Relaxed structures: YRh2Ge2

In YRh2Ge2, every Y atom was replaced by Ba or La. Each began in the structure of YRh2Ge2, and the atoms and the lattice relaxed within its symmetry.

YRh2Ge2 (I4/mmm), relaxed in PBEsol (VASP):
{"group": "I4/mmm", "cell": {"a": 4.08, "c": 10.259}, "sites": [["Ge", "4e", 0, 0, 0.3787], ["Rh", "4d", 0, 0.5, 0.25], ["Y", "2a", 0, 0, 0]]}

YRh2Ge2 (I4/mmm), relaxed in LDA (GPAW):
{"group": "I4/mmm", "cell": {"a": 4.052, "c": 10.182}, "sites": [["Ge", "4e", 0, 0, 0.3787], ["Rh", "4d", 0, 0.5, 0.25], ["Y", "2a", 0, 0, 0]]}

BaRh2Ge2 (I4/mmm), relaxed in PBEsol (VASP):
{"group": "I4/mmm", "cell": {"a": 4.172, "c": 11.733}, "sites": [["Ba", "2a", 0, 0, 0], ["Ge", "4e", 0, 0, 0.3564], ["Rh", "4d", 0, 0.5, 0.25]]}

BaRh2Ge2 (I4/mmm), relaxed in LDA (GPAW):
{"group": "I4/mmm", "cell": {"a": 4.14, "c": 11.705}, "sites": [["Ba", "2a", 0, 0, 0], ["Ge", "4e", 0, 0, 0.3559], ["Rh", "4d", 0, 0.5, 0.25]]}

LaRh2Ge2 (I4/mmm), relaxed in PBEsol (VASP):
{"group": "I4/mmm", "cell": {"a": 4.152, "c": 10.559}, "sites": [["Ge", "4e", 0, 0, 0.3735], ["La", "2a", 0, 0, 0], ["Rh", "4d", 0, 0.5, 0.25]]}

LaRh2Ge2 (I4/mmm), relaxed in LDA (GPAW):
{"group": "I4/mmm", "cell": {"a": 4.127, "c": 10.484}, "sites": [["Ge", "4e", 0, 0, 0.3734], ["La", "2a", 0, 0, 0], ["Rh", "4d", 0, 0.5, 0.25]]}
